Relaxed structures: Sr2CaNi3Si6

In Sr2CaNi3Si6, every Ni atom was replaced by Pd or Pt. Each began in the structure of Sr2CaNi3Si6, and the atoms and the lattice relaxed within its symmetry.

Sr2CaNi3Si6 (C2/m), relaxed in TM (VASP):
{"group": "C2/m", "cell": {"a": 6.73, "b": 11.672, "c": 5.959, "beta": 112.2}, "sites": [["Ca", "2a", 0, 0, 0], ["Ni", "2d", 0, 0.5, 0.5], ["Ni", "4h", 0, 0.1677, 0.5], ["Si", "4i", 0.2024, 0, 0.6174], ["Si", "8j", 0.2068, 0.3349, 0.6158], ["Sr", "4g", 0, 0.3333, 0]]}

Sr2CaNi3Si6 (C2/m), relaxed in LDA (SIESTA):
{"group": "C2/m", "cell": {"a": 6.655, "b": 11.529, "c": 5.911, "beta": 112.07}, "sites": [["Ca", "2a", 0, 0, 0], ["Ni", "2d", 0, 0.5, 0.5], ["Ni", "4h", 0, 0.1675, 0.5], ["Si", "4i", 0.2038, 0, 0.6213], ["Si", "8j", 0.2081, 0.3349, 0.6197], ["Sr", "4g", 0, 0.3334, 0]]}

Sr2CaPt3Si6 (C2/m), relaxed in PBEsol (our DFT code):
{"group": "C2/m", "cell": {"a": 7.04, "b": 12.308, "c": 5.953, "beta": 113.67}, "sites": [["Ca", "2a", 0, 0, 0], ["Pt", "2d", 0, 0.5, 0.5], ["Pt", "4h", 0, 0.1677, 0.5], ["Si", "4i", 0.2074, 0, 0.6338], ["Si", "8j", 0.2121, 0.3348, 0.6344], ["Sr", "4g", 0, 0.3335, 0]]}

Sr2CaPt3Si6 (C2/m), relaxed in TM (VASP):
{"group": "C2/m", "cell": {"a": 7.057, "b": 12.361, "c": 5.92, "beta": 113.93}, "sites": [["Ca", "2a", 0, 0, 0], ["Pt", "2d", 0, 0.5, 0.5], ["Pt", "4h", 0, 0.1678, 0.5], ["Si", "4i", 0.2061, 0, 0.6306], ["Si", "8j", 0.2111, 0.3349, 0.6315], ["Sr", "4g", 0, 0.3336, 0]]}

Sr2CaPt3Si6 (C2/m), relaxed in HSE06 (our DFT code):
{"group": "C2/m", "cell": {"a": 7.051, "b": 12.332, "c": 6.055, "beta": 113.32}, "sites": [["Ca", "2a", 0, 0, 0], ["Pt", "2d", 0, 0.5, 0.5], ["Pt", "4h", 0, 0.1676, 0.5], ["Si", "4i", 0.2062, 0, 0.6303], ["Si", "8j", 0.2105, 0.3347, 0.6304], ["Sr", "4g", 0, 0.3335, 0]]}

Sr2CaPt3Si6 (C2/m), relaxed in LDA (SIESTA):
{"group": "C2/m", "cell": {"a": 7.031, "b": 12.24, "c": 5.878, "beta": 113.77}, "sites": [["Ca", "2a", 0, 0, 0], ["Pt", "2d", 0, 0.5, 0.5], ["Pt", "4h", 0, 0.1677, 0.5], ["Si", "4i", 0.2089, 0, 0.638], ["Si", "8j", 0.2142, 0.335, 0.639], ["Sr", "4g", 0, 0.3336, 0]]}

Sr2CaPd3Si6 (C2/m), held on the lattice of Sr2CaNi3Si6, relaxed in r2SCAN (our DFT code):
{"group": "C2/m", "cell": {"a": 6.741, "b": 11.679, "c": 6.058, "beta": 111.82}, "sites": [["Ca", "2a", 0, 0, 0], ["Pd", "2d", 0, 0.5, 0.5], ["Pd", "4h", 0, 0.1687, 0.5], ["Si", "4i", 0.2073, 0, 0.6342], ["Si", "8j", 0.2142, 0.3353, 0.6365], ["Sr", "4g", 0, 0.3339, 0]]}

Sr2CaPd3Si6 (C2/m), held on the lattice of Sr2CaNi3Si6, relaxed in PBEsol (our DFT code):
{"group": "C2/m", "cell": {"a": 6.714, "b": 11.634, "c": 5.98, "beta": 112.04}, "sites": [["Ca", "2a", 0, 0, 0], ["Pd", "2d", 0, 0.5, 0.5], ["Pd", "4h", 0, 0.1686, 0.5], ["Si", "4i", 0.2088, 0, 0.6379], ["Si", "8j", 0.2154, 0.3352, 0.6403], ["Sr", "4g", 0, 0.334, 0]]}
